Cu4Al3 (R3)

This crystal was modelled from Ag4Al3 (Immm) by replacing Ag by Cu, then relaxing it anew from a structure of space group R3.

Method
r2SCAN: meta-GGA DFT (our DFT code), gave the structure
HSE06: hybrid DFT (our DFT code), relaxed for itself
PET-MAD-S 1.6: machine-learned potential, relaxed for itself

Computing times, on virtual CPUs of a shared AMD EPYC server
Method | k-points | One run
r2SCAN (our DFT code) | 8×8×8 | 71 s on 1 CPU
r2SCAN (VASP) | 8×8×8 | not given
r2SCAN (our DFT code, second run) | 8×8×8 | 44 s on 1 CPU
HISS (our DFT code) | 7×7×7 | 77 s on 4 CPUs
HSE06 (our DFT code) | 7×7×7 | 75 s on 4 CPUs
PET-MAD-S 1.6 | n/a | under 1 s on 1 CPU
One run is the wall time to compute the 7-atom cell from scratch, at fixed geometry with those k-points, plus any analysis of its bands, orbitals and charges, which differs between methods.

HSE06 tends to make a metal's bands too wide and its moments too large, so a GGA is often nearer to measurement. The density of states is a broadened average over interpolated bands, and can be 20% or more from the value at the Fermi level itself.

Structure
{"space_group": "R3 (No. 146, hexagonal axes)", "abc_angstrom": [6.962, 6.962, 6.4], "angles": [90, 90, 120], "sites": [["Al", "9b", 0.4163, 0.2684, 0.0188], ["Cu", "3a", 0, 0, 0.0142], ["Cu", "9b", 0.1492, 0.4303, 0.0239]]}

Stability
At 0 K, PET-MAD-S 1.6 finds no imaginary vibration in a supercell of 56 atoms. In r2SCAN another structure, of space group Immm, lies 33 meV/atom lower.

Properties
Property | Method and value
Formation energy (eV/atom) | r2SCAN gives −0.150, HSE06 gives −0.139, PET-MAD-S 1.6 gives −0.129
Volume per atom (Å³) | r2SCAN gives 12.79, HSE06 gives 13.17, PET-MAD-S 1.6 gives 12.88
Bulk modulus (GPa) | PET-MAD-S 1.6 gives 115
Density of states at E_F (states/eV per atom) | r2SCAN gives 0.24, HSE06 gives 0.22

It has no band gap in r2SCAN. It has none in HISS or HSE06 either. The force field EAM disagrees on the bulk modulus, giving 150 GPa.